Relaxed structures: Sn3Ge3N8

In Sn3Ge3N8, one Ge atom in 6 (4-fold site) was replaced by Ga, Sb or Bi. All runs used one cell of 28 atoms, in which the atoms and the lattice relaxed.

Ga substituting for Ge (4-fold site) in Sn3Ge3N8 (Imm2), 1 in 6, relaxed in PBEsol (VASP):
28
Lattice="-6.1227 0 0 0 -6.1625 0 0 0 8.6623" pbc="T T T"
N -3.061 -4.82 1.117
N 0 -4.784 1.064
N 0 -1.379 1.064
N -3.061 -1.342 1.117
Ge -4.6 0 1.08
Ge -1.523 0 1.08
Ga 0 -3.081 2.216
N -4.503 0 3.071
N -1.619 0 3.071
Sn -3.061 -4.611 3.261
Sn -3.061 -1.552 3.261
N -4.546 -3.081 3.41
N -1.577 -3.081 3.41
Sn 0 0 4.308
N -3.061 -4.528 5.441
N 0 -4.426 5.449
Ge -4.602 -3.081 5.413
Ge -1.521 -3.081 5.413
N 0 -1.737 5.449
N -3.061 -1.635 5.441
Ge -3.061 0 6.538
N -4.681 -3.081 7.396
N -1.441 -3.081 7.396
Sn 0 -4.631 7.586
Sn 0 -1.532 7.586
N -4.596 0 7.665
N -1.527 0 7.665
Sn -3.061 -3.081 8.636

Sb substituting for Ge (4-fold site) in Sn3Ge3N8 (Imm2), 1 in 6, relaxed in PBEsol (VASP):
28
Lattice="-6.1311 0 0 0 -6.2701 0 0 0 8.7271" pbc="T T T"
N 0 -4.973 1.029
N 0 -1.297 1.029
N -3.066 -4.895 1.143
N -3.066 -1.375 1.143
Ge -4.562 0 1.069
Ge -1.569 0 1.069
Sb 0 -3.135 2.164
N -4.517 0 3.092
N -1.614 0 3.092
Sn -3.066 -4.728 3.314
Sn -3.066 -1.542 3.314
N -4.514 -3.135 3.465
N -1.617 -3.135 3.465
Sn 0 0 4.361
N -3.066 -4.592 5.48
N 0 -4.49 5.482
Ge -4.601 -3.135 5.5
Ge -1.53 -3.135 5.5
N 0 -1.78 5.482
N -3.066 -1.679 5.48
Ge -3.066 0 6.575
N -4.704 -3.135 7.482
N -1.427 -3.135 7.482
Sn 0 -4.727 7.603
Sn 0 -1.543 7.603
N -4.6 0 7.709
N -1.531 0 7.709
Sn -3.066 -3.135 8.708

Bi substituting for Ge (4-fold site) in Sn3Ge3N8 (Imm2), 1 in 6, relaxed in PBEsol (VASP):
28
Lattice="-6.1703 0 0 0 -6.2774 0 0 0 8.7717" pbc="T T T"
N 0 -5.027 0.966
N 0 -1.251 0.966
Ge -4.595 0 1.046
Ge -1.575 0 1.046
N -3.085 -4.89 1.152
N -3.085 -1.388 1.152
Bi 0 -3.139 2.201
N -4.551 0 3.094
N -1.619 0 3.094
Sn -3.085 -4.743 3.354
Sn -3.085 -1.534 3.354
N -4.471 -3.139 3.567
N -1.7 -3.139 3.567
Sn 0 0 4.371
N -3.085 -4.623 5.537
N 0 -4.498 5.504
Ge -4.614 -3.139 5.537
Ge -1.556 -3.139 5.537
N 0 -1.78 5.504
N -3.085 -1.655 5.537
Ge -3.085 0 6.622
N -4.741 -3.139 7.516
N -1.429 -3.139 7.516
Sn 0 -4.743 7.62
Sn 0 -1.534 7.62
N -4.617 0 7.741
N -1.553 0 7.741
Sn -3.085 -3.139 8.727
